Relaxed structures: Ir2PtNiAl4

In Ir2PtNiAl4, one Ir atom in 8 (8-fold site) was replaced by Co, Zn or Ru. All runs used one cell of 32 atoms, in which the atoms and the lattice relaxed.

Ir2PtNiAl4 (P4mm), relaxed in PBEsol:
{"group": "P4mm", "cell": {"a": 2.942, "c": 12.202}, "sites": [["Al", "1b", 0.5, 0.5, 0.1311], ["Al", "1b", 0.5, 0.5, 0.3831], ["Al", "1b", 0.5, 0.5, 0.609], ["Al", "1b", 0.5, 0.5, 0.8773], ["Ir", "1a", 0, 0, 0.0044], ["Ir", "1a", 0, 0, 0.2561], ["Ni", "1a", 0, 0, 0.4945], ["Pt", "1a", 0, 0, 0.7446]]}

Ir2PtNiAl4 (P4mm), relaxed in r2SCAN+rVV10:
{"group": "P4mm", "cell": {"a": 2.942, "c": 12.171}, "sites": [["Al", "1b", 0.5, 0.5, 0.1311], ["Al", "1b", 0.5, 0.5, 0.3831], ["Al", "1b", 0.5, 0.5, 0.609], ["Al", "1b", 0.5, 0.5, 0.8773], ["Ir", "1a", 0, 0, 0.0044], ["Ir", "1a", 0, 0, 0.2558], ["Ni", "1a", 0, 0, 0.4943], ["Pt", "1a", 0, 0, 0.745]]}

Ir2PtNiAl4 (P4mm), relaxed in HSE06:
{"group": "P4mm", "cell": {"a": 2.945, "c": 12.177}, "sites": [["Al", "1b", 0.5, 0.5, 0.1308], ["Al", "1b", 0.5, 0.5, 0.3824], ["Al", "1b", 0.5, 0.5, 0.6092], ["Al", "1b", 0.5, 0.5, 0.878], ["Ir", "1a", 0, 0, 0.0042], ["Ir", "1a", 0, 0, 0.2544], ["Ni", "1a", 0, 0, 0.4935], ["Pt", "1a", 0, 0, 0.7474]]}

Co substituting for Ir (8-fold site) in Ir2PtNiAl4 (P4mm), 1 in 8, relaxed in r2SCAN:
{"group": "I4mm", "cell": {"a": 5.876, "c": 24.353}, "sites": [["Al", "8c", 0.2419, 0.2419, 0.0598], ["Al", "8c", 0.2458, 0.2458, 0.6953], ["Al", "8c", 0.2466, 0.2466, 0.9356], ["Al", "8c", 0.2494, 0.2494, 0.3091], ["Co", "2a", 0, 0, 0.9959], ["Ir", "2a", 0, 0, 0.3731], ["Ir", "2a", 0, 0, 0.498], ["Ir", "2a", 0, 0, 0.8727], ["Ir", "4b", 0, 0.5, 0.3726], ["Ir", "4b", 0, 0.5, 0.4979], ["Ni", "2a", 0, 0, 0.2526], ["Ni", "2a", 0, 0, 0.7538], ["Ni", "4b", 0, 0.5, 0.253], ["Pt", "2a", 0, 0, 0.1324], ["Pt", "2a", 0, 0, 0.6216], ["Pt", "4b", 0, 0.5, 0.1268]]}

Co substituting for Ir (8-fold site) in Ir2PtNiAl4 (P4mm), 1 in 8, relaxed in PBEsol:
{"group": "I4mm", "cell": {"a": 5.867, "c": 24.334}, "sites": [["Al", "8c", 0.2413, 0.2413, 0.0597], ["Al", "8c", 0.2455, 0.2455, 0.6952], ["Al", "8c", 0.2463, 0.2463, 0.9358], ["Al", "8c", 0.2492, 0.2492, 0.3092], ["Co", "2a", 0, 0, 0.9958], ["Ir", "2a", 0, 0, 0.3732], ["Ir", "2a", 0, 0, 0.4981], ["Ir", "2a", 0, 0, 0.8724], ["Ir", "4b", 0, 0.5, 0.3727], ["Ir", "4b", 0, 0.5, 0.498], ["Ni", "2a", 0, 0, 0.2524], ["Ni", "2a", 0, 0, 0.7538], ["Ni", "4b", 0, 0.5, 0.253], ["Pt", "2a", 0, 0, 0.1331], ["Pt", "2a", 0, 0, 0.6215], ["Pt", "4b", 0, 0.5, 0.1265]]}

Co substituting for Ir (8-fold site) in Ir2PtNiAl4 (P4mm), 1 in 8, relaxed in r2SCAN+rVV10:
{"group": "I4mm", "cell": {"a": 5.863, "c": 24.298}, "sites": [["Al", "8c", 0.2418, 0.2418, 0.0598], ["Al", "8c", 0.2458, 0.2458, 0.6953], ["Al", "8c", 0.2466, 0.2466, 0.9356], ["Al", "8c", 0.2493, 0.2493, 0.3091], ["Co", "2a", 0, 0, 0.9959], ["Ir", "2a", 0, 0, 0.3732], ["Ir", "2a", 0, 0, 0.4981], ["Ir", "2a", 0, 0, 0.8726], ["Ir", "4b", 0, 0.5, 0.3726], ["Ir", "4b", 0, 0.5, 0.4979], ["Ni", "2a", 0, 0, 0.2524], ["Ni", "2a", 0, 0, 0.7538], ["Ni", "4b", 0, 0.5, 0.253], ["Pt", "2a", 0, 0, 0.1324], ["Pt", "2a", 0, 0, 0.6218], ["Pt", "4b", 0, 0.5, 0.1268]]}

Co substituting for Ir (8-fold site) in Ir2PtNiAl4 (P4mm), 1 in 8, relaxed in HSE06:
{"group": "I4mm", "cell": {"a": 5.844, "c": 24.532}, "sites": [["Al", "8c", 0.241, 0.241, 0.0589], ["Al", "8c", 0.2449, 0.2449, 0.6955], ["Al", "8c", 0.2469, 0.2469, 0.9354], ["Al", "8c", 0.2499, 0.2499, 0.3098], ["Co", "2a", 0, 0, 0.9946], ["Ir", "2a", 0, 0, 0.3732], ["Ir", "2a", 0, 0, 0.4975], ["Ir", "2a", 0, 0, 0.8729], ["Ir", "4b", 0, 0.5, 0.3732], ["Ir", "4b", 0, 0.5, 0.4974], ["Ni", "2a", 0, 0, 0.2539], ["Ni", "2a", 0, 0, 0.7545], ["Ni", "4b", 0, 0.5, 0.2543], ["Pt", "2a", 0, 0, 0.1356], ["Pt", "2a", 0, 0, 0.6205], ["Pt", "4b", 0, 0.5, 0.1244]]}

Zn substituting for Ir (8-fold site) in Ir2PtNiAl4 (P4mm), 1 in 8, relaxed in r2SCAN:
{"group": "I4mm", "cell": {"a": 5.862, "c": 24.876}, "sites": [["Al", "8c", 0.2397, 0.2397, 0.562], ["Al", "8c", 0.2433, 0.2433, 0.1962], ["Al", "8c", 0.249, 0.249, 0.8086], ["Al", "8c", 0.2496, 0.2496, 0.433], ["Ir", "2a", 0, 0, 0.3703], ["Ir", "2a", 0, 0, 0.4949], ["Ir", "2a", 0, 0, 0.8711], ["Ir", "4b", 0, 0.5, 0.371], ["Ir", "4b", 0, 0.5, 0.4965], ["Ni", "2a", 0, 0, 0.2543], ["Ni", "2a", 0, 0, 0.752], ["Ni", "4b", 0, 0.5, 0.2533], ["Pt", "2a", 0, 0, 0.1177], ["Pt", "2a", 0, 0, 0.6367], ["Pt", "4b", 0, 0.5, 0.1308], ["Zn", "2a", 0, 0, 0.0006]]}

Zn substituting for Ir (8-fold site) in Ir2PtNiAl4 (P4mm), 1 in 8, relaxed in PBEsol:
{"group": "I4mm", "cell": {"a": 5.847, "c": 24.896}, "sites": [["Al", "8c", 0.2397, 0.2397, 0.5622], ["Al", "8c", 0.2433, 0.2433, 0.1961], ["Al", "8c", 0.249, 0.249, 0.8085], ["Al", "8c", 0.2498, 0.2498, 0.433], ["Ir", "2a", 0, 0, 0.3703], ["Ir", "2a", 0, 0, 0.4949], ["Ir", "2a", 0, 0, 0.8709], ["Ir", "4b", 0, 0.5, 0.371], ["Ir", "4b", 0, 0.5, 0.4967], ["Ni", "2a", 0, 0, 0.2542], ["Ni", "2a", 0, 0, 0.7518], ["Ni", "4b", 0, 0.5, 0.2532], ["Pt", "2a", 0, 0, 0.1184], ["Pt", "2a", 0, 0, 0.6368], ["Pt", "4b", 0, 0.5, 0.1303], ["Zn", "2a", 0, 0, 0.0009]]}

Zn substituting for Ir (8-fold site) in Ir2PtNiAl4 (P4mm), 1 in 8, relaxed in r2SCAN+rVV10:
{"group": "I4mm", "cell": {"a": 5.85, "c": 24.797}, "sites": [["Al", "8c", 0.24, 0.24, 0.5621], ["Al", "8c", 0.2435, 0.2435, 0.1961], ["Al", "8c", 0.249, 0.249, 0.8085], ["Al", "8c", 0.2497, 0.2497, 0.4331], ["Ir", "2a", 0, 0, 0.3703], ["Ir", "2a", 0, 0, 0.495], ["Ir", "2a", 0, 0, 0.8711], ["Ir", "4b", 0, 0.5, 0.3711], ["Ir", "4b", 0, 0.5, 0.4967], ["Ni", "2a", 0, 0, 0.2542], ["Ni", "2a", 0, 0, 0.752], ["Ni", "4b", 0, 0.5, 0.2532], ["Pt", "2a", 0, 0, 0.1184], ["Pt", "2a", 0, 0, 0.6366], ["Pt", "4b", 0, 0.5, 0.1303], ["Zn", "2a", 0, 0, 0.0006]]}

Zn substituting for Ir (8-fold site) in Ir2PtNiAl4 (P4mm), 1 in 8, relaxed in HSE06:
{"group": "I4mm", "cell": {"a": 5.836, "c": 25.037}, "sites": [["Al", "8c", 0.238, 0.238, 0.5619], ["Al", "8c", 0.2427, 0.2427, 0.1962], ["Al", "8c", 0.2494, 0.2494, 0.4327], ["Al", "8c", 0.2495, 0.2495, 0.8089], ["Ir", "2a", 0, 0, 0.3705], ["Ir", "2a", 0, 0, 0.4944], ["Ir", "2a", 0, 0, 0.8706], ["Ir", "4b", 0, 0.5, 0.3712], ["Ir", "4b", 0, 0.5, 0.4962], ["Ni", "2a", 0, 0, 0.2544], ["Ni", "2a", 0, 0, 0.7525], ["Ni", "4b", 0, 0.5, 0.254], ["Pt", "2a", 0, 0, 0.1169], ["Pt", "2a", 0, 0, 0.6388], ["Pt", "4b", 0, 0.5, 0.1296], ["Zn", "2a", 0, 0, 0.0011]]}

Ru substituting for Ir (8-fold site) in Ir2PtNiAl4 (P4mm), 1 in 8, relaxed in r2SCAN:
{"group": "I4mm", "cell": {"a": 5.931, "c": 24.075}, "sites": [["Al", "8c", 0.2474, 0.2474, 0.9358], ["Al", "8c", 0.2479, 0.2479, 0.0605], ["Al", "8c", 0.2489, 0.2489, 0.6948], ["Al", "8c", 0.2495, 0.2495, 0.3088], ["Ir", "2a", 0, 0, 0.373], ["Ir", "2a", 0, 0, 0.4984], ["Ir", "2a", 0, 0, 0.8722], ["Ir", "4b", 0, 0.5, 0.3723], ["Ir", "4b", 0, 0.5, 0.4986], ["Ni", "2a", 0, 0, 0.2511], ["Ni", "2a", 0, 0, 0.7526], ["Ni", "4b", 0, 0.5, 0.2521], ["Pt", "2a", 0, 0, 0.1267], ["Pt", "2a", 0, 0, 0.6253], ["Pt", "4b", 0, 0.5, 0.1281], ["Ru", "2a", 0, 0, 0.9991]]}

Ru substituting for Ir (8-fold site) in Ir2PtNiAl4 (P4mm), 1 in 8, relaxed in PBEsol:
{"group": "I4mm", "cell": {"a": 5.914, "c": 24.12}, "sites": [["Al", "8c", 0.2473, 0.2473, 0.9358], ["Al", "8c", 0.2478, 0.2478, 0.0604], ["Al", "8c", 0.2488, 0.2488, 0.6948], ["Al", "8c", 0.2494, 0.2494, 0.3088], ["Ir", "2a", 0, 0, 0.3731], ["Ir", "2a", 0, 0, 0.4983], ["Ir", "2a", 0, 0, 0.8722], ["Ir", "4b", 0, 0.5, 0.3723], ["Ir", "4b", 0, 0.5, 0.4985], ["Ni", "2a", 0, 0, 0.2513], ["Ni", "2a", 0, 0, 0.7529], ["Ni", "4b", 0, 0.5, 0.2522], ["Pt", "2a", 0, 0, 0.1267], ["Pt", "2a", 0, 0, 0.6251], ["Pt", "4b", 0, 0.5, 0.1281], ["Ru", "2a", 0, 0, 0.999]]}

Ru substituting for Ir (8-fold site) in Ir2PtNiAl4 (P4mm), 1 in 8, relaxed in r2SCAN+rVV10:
{"group": "I4mm", "cell": {"a": 5.921, "c": 23.991}, "sites": [["Al", "8c", 0.2474, 0.2474, 0.9358], ["Al", "8c", 0.2478, 0.2478, 0.0607], ["Al", "8c", 0.2489, 0.2489, 0.6947], ["Al", "8c", 0.2495, 0.2495, 0.3087], ["Ir", "2a", 0, 0, 0.373], ["Ir", "2a", 0, 0, 0.4985], ["Ir", "2a", 0, 0, 0.8722], ["Ir", "4b", 0, 0.5, 0.3723], ["Ir", "4b", 0, 0.5, 0.4987], ["Ni", "2a", 0, 0, 0.2511], ["Ni", "2a", 0, 0, 0.7524], ["Ni", "4b", 0, 0.5, 0.2519], ["Pt", "2a", 0, 0, 0.1268], ["Pt", "2a", 0, 0, 0.6254], ["Pt", "4b", 0, 0.5, 0.128], ["Ru", "2a", 0, 0, 0.9992]]}

Ru substituting for Ir (8-fold site) in Ir2PtNiAl4 (P4mm), 1 in 8, relaxed in HSE06:
{"group": "I4mm", "cell": {"a": 5.895, "c": 24.282}, "sites": [["Al", "8c", 0.2472, 0.2472, 0.9359], ["Al", "8c", 0.2476, 0.2476, 0.0595], ["Al", "8c", 0.2488, 0.2488, 0.6949], ["Al", "8c", 0.2494, 0.2494, 0.3095], ["Ir", "2a", 0, 0, 0.3738], ["Ir", "2a", 0, 0, 0.4981], ["Ir", "2a", 0, 0, 0.8729], ["Ir", "4b", 0, 0.5, 0.3729], ["Ir", "4b", 0, 0.5, 0.4982], ["Ni", "2a", 0, 0, 0.2519], ["Ni", "2a", 0, 0, 0.7538], ["Ni", "4b", 0, 0.5, 0.2529], ["Pt", "2a", 0, 0, 0.125], ["Pt", "2a", 0, 0, 0.6235], ["Pt", "4b", 0, 0.5, 0.1275], ["Ru", "2a", 0, 0, 0.9987]]}
